Relaxed structures: CaRhAl11

One point defect at a time was put into CaRhAl11: Ca-on-Al antisite (next to 10 Al); Al vacancy (next to 9 Al, 2 Ca and 1 Rh); C interstitial. The perfect cell has 26 atoms. Its lattice was held, and the atoms relaxed.

CaRhAl11 (P-1), relaxed in r2SCAN:
{"group": "P-1", "cell": {"a": 5.155, "b": 6.86, "c": 7.15, "alpha": 82.59, "beta": 69.92, "gamma": 67.93}, "sites": [["Al", "1b", 0, 0, 0.5], ["Al", "1c", 0, 0.5, 0], ["Al", "1e", 0.5, 0.5, 0], ["Al", "2i", 0.006, 0.3497, 0.6414], ["Al", "2i", 0.2812, 0.2193, 0.2284], ["Al", "2i", 0.3568, 0.65, 0.6412], ["Al", "2i", 0.4995, 0.219, 0.7719], ["Ca", "1a", 0, 0, 0], ["Rh", "1f", 0.5, 0, 0.5]]}

CaRhAl11 (P-1), relaxed in PBEsol:
{"group": "P-1", "cell": {"a": 5.161, "b": 6.854, "c": 7.161, "alpha": 82.57, "beta": 69.91, "gamma": 67.88}, "sites": [["Al", "1b", 0, 0, 0.5], ["Al", "1c", 0, 0.5, 0], ["Al", "1e", 0.5, 0.5, 0], ["Al", "2i", 0.0085, 0.3487, 0.6411], ["Al", "2i", 0.2836, 0.2173, 0.2264], ["Al", "2i", 0.3564, 0.6516, 0.6412], ["Al", "2i", 0.499, 0.2176, 0.7735], ["Ca", "1a", 0, 0, 0], ["Rh", "1f", 0.5, 0, 0.5]]}

A neutral Ca-on-Al antisite (next to 10 Al) in CaRhAl11 (P-1), 26-atom cell, relaxed in r2SCAN:
26
Lattice="-2.5772 -6.3574 0.0293 -2.7767 0 -6.684 7.7317 -6.3574 -0.0878" pbc="T T T"
Al -1.397 -3.232 -6.692
Al -2.729 -7.732 -5.15
Al 2.326 -7.734 -5.155
Al 2.391 -4.977 -5.219
Al -2.7 -4.977 -5.068
Al 2.422 -10.522 -4.281
Al -0.18 -8.571 -4.279
Al -0.077 -4.153 -4.309
Al -2.615 -2.214 -4.273
Rh 1.189 -6.357 -3.371
Al 3.758 -6.365 -3.417
Al -1.38 -6.35 -3.326
Rh -1.388 0 -3.342
Al 4.993 -10.501 -2.469
Al 2.558 -4.144 -2.464
Al -0.044 -2.192 -2.462
Al 2.455 -8.562 -2.434
Al 5.078 -7.738 -1.675
Al 0.052 -4.981 -1.588
Al 5.107 -4.983 -1.592
Al -0.013 -7.738 -1.524
Al 3.775 -9.483 -0.05
Ca 2.577 -6.357 -0.029
Ca -1.289 -3.179 0.015
Al 3.866 -3.179 -0.044
Ca 0 0 0

A neutral Ca-on-Al antisite (next to 10 Al) in CaRhAl11 (P-1), 26-atom cell, relaxed in PBEsol:
26
Lattice="-2.5802 -6.3496 0.0297 -2.7789 0 -6.6937 7.7407 -6.3496 -0.0891" pbc="T T T"
Al -1.404 -3.222 -6.705
Al -2.734 -7.714 -5.167
Al 2.33 -7.715 -5.183
Al 2.389 -4.982 -5.242
Al -2.708 -4.979 -5.092
Al 2.439 -10.513 -4.297
Al -0.173 -8.552 -4.283
Al -0.076 -4.157 -4.314
Al -2.624 -2.206 -4.286
Al 3.766 -6.356 -3.425
Rh 1.191 -6.35 -3.377
Al -1.384 -6.343 -3.328
Rh -1.389 0 -3.347
Al 5.006 -10.493 -2.467
Al 2.555 -4.148 -2.47
Al -0.057 -2.186 -2.456
Al 2.458 -8.542 -2.439
Al 5.09 -7.721 -1.661
Al 0.052 -4.984 -1.57
Al 5.116 -4.985 -1.587
Al -0.008 -7.717 -1.511
Al 3.785 -9.477 -0.048
Ca 2.58 -6.35 -0.03
Ca -1.29 -3.175 0.015
Al 3.87 -3.175 -0.045
Ca 0 0 0

A neutral Al vacancy (next to 9 Al, 2 Ca and 1 Rh) in CaRhAl11 (P-1), 26-atom cell, relaxed in r2SCAN:
25
Lattice="-2.5772 -6.3574 0.0293 -2.7767 0 -6.684 7.7317 -6.3574 -0.0878" pbc="T T T"
Al 1.094 -9.528 -6.721
Ca -0.207 -6.339 -6.695
Al -1.476 -3.151 -6.692
Al -1.501 -9.367 -6.527
Al 2.442 -7.756 -5.234
Al -2.804 -5.01 -5.161
Al 2.4 -4.986 -5.235
Al 2.484 -10.488 -4.327
Al 0.003 -8.625 -4.284
Al -0.127 -4.152 -4.291
Al -2.535 -2.2 -4.271
Al -1.444 -6.469 -3.518
Rh 1.184 -6.364 -3.399
Al 3.779 -6.353 -3.408
Rh 6.318 -6.306 -3.332
Al -0.143 -2.212 -2.48
Al 2.497 -8.567 -2.425
Al -2.68 -4.153 -2.386
Al 2.452 -4.158 -2.424
Al -0.045 -7.77 -1.579
Al 5.124 -7.736 -1.569
Al -0.042 -5.022 -1.535
Al 5.078 -4.911 -1.546
Al -1.278 -3.199 -0.011
Ca 0.009 -0.018 -0.006

A neutral Al vacancy (next to 9 Al, 2 Ca and 1 Rh) in CaRhAl11 (P-1), 26-atom cell, relaxed in PBEsol:
25
Lattice="-2.5802 -6.3496 0.0297 -2.7789 0 -6.6937 7.7407 -6.3496 -0.0891" pbc="T T T"
Ca -0.189 -6.33 -6.704
Al -1.475 -3.164 -6.685
Al -1.503 -9.28 -6.456
Al 2.455 -7.738 -5.253
Al -2.826 -5.105 -5.245
Al 2.395 -4.976 -5.249
Al 2.518 -10.479 -4.34
Al 0.038 -8.614 -4.265
Al -0.141 -4.162 -4.293
Al -2.506 -2.175 -4.291
Al -1.444 -6.48 -3.543
Rh 1.184 -6.359 -3.4
Al 3.783 -6.339 -3.417
Rh 3.743 -12.639 -3.312
Al -0.143 -2.202 -2.484
Al 2.493 -8.546 -2.42
Al -2.689 -4.153 -2.419
Al 2.449 -4.161 -2.409
Al 5.133 -7.713 -1.567
Al -0.049 -7.745 -1.549
Al -0.045 -5.027 -1.534
Al 5.068 -4.895 -1.536
Ca 7.72 -6.363 -0.121
Al 3.871 -9.513 -0.044
Al -1.28 -3.202 -0.021

A neutral C interstitial in CaRhAl11 (P-1), 26-atom cell, relaxed in r2SCAN:
27
Lattice="-2.5772 -6.3574 0.0293 -2.7767 0 -6.684 7.7317 -6.3574 -0.0878" pbc="T T T"
Ca -0.2 -6.358 -6.702
Al 1.091 -3.232 -6.722
Al 2.42 -7.768 -5.208
Al -2.776 -7.688 -5.2
Al -2.761 -5.01 -5.211
Al 2.417 -4.965 -5.206
Al 2.515 -10.497 -4.33
Al -0.128 -8.592 -4.307
Al -0.116 -4.136 -4.302
Al -2.626 -2.21 -4.258
Rh 1.2 -6.396 -3.444
Al 3.784 -6.357 -3.401
Rh 3.79 -12.677 -3.328
Al -1.37 -6.357 -3.342
Al 2.462 -4.147 -2.456
Al 2.475 -8.575 -2.443
Al -2.613 -4.122 -2.377
Al -0.047 -2.222 -2.412
Al 5.151 -7.749 -1.596
Al 5.148 -4.947 -1.593
Al 0.021 -7.705 -1.474
Al 0.035 -5.026 -1.484
Al 3.884 -9.536 -0.044
Ca -2.541 -6.356 0.018
C 0.018 -6.357 0
Al 1.307 -3.179 -0.015
Al -1.254 -3.125 0.008

A neutral C interstitial in CaRhAl11 (P-1), 26-atom cell, relaxed in PBEsol:
27
Lattice="-2.5802 -6.3496 0.0297 -2.7789 0 -6.6937 7.7407 -6.3496 -0.0891" pbc="T T T"
Ca -0.214 -6.35 -6.712
Al 1.094 -3.219 -6.731
Al -2.786 -7.679 -5.202
Al 2.424 -7.747 -5.235
Al -2.767 -5.002 -5.213
Al 2.418 -4.974 -5.232
Al 2.521 -10.492 -4.334
Al -0.12 -8.577 -4.32
Al -0.109 -4.14 -4.312
Al -2.628 -2.197 -4.26
Rh 1.199 -6.392 -3.456
Al 3.789 -6.35 -3.406
Rh 3.798 -12.657 -3.328
Al -1.372 -6.35 -3.347
Al 2.465 -4.153 -2.464
Al 2.477 -8.557 -2.449
Al -2.623 -4.122 -2.374
Al -0.054 -2.21 -2.412
Al 5.16 -7.725 -1.582
Al 5.154 -4.952 -1.579
Al 0.024 -7.697 -1.481
Al 0.043 -5.02 -1.493
Al 3.888 -9.525 -0.045
Ca -2.529 -6.35 0.017
C 0.018 -6.349 0
Al 1.308 -3.175 -0.015
Al -1.256 -3.131 0.007
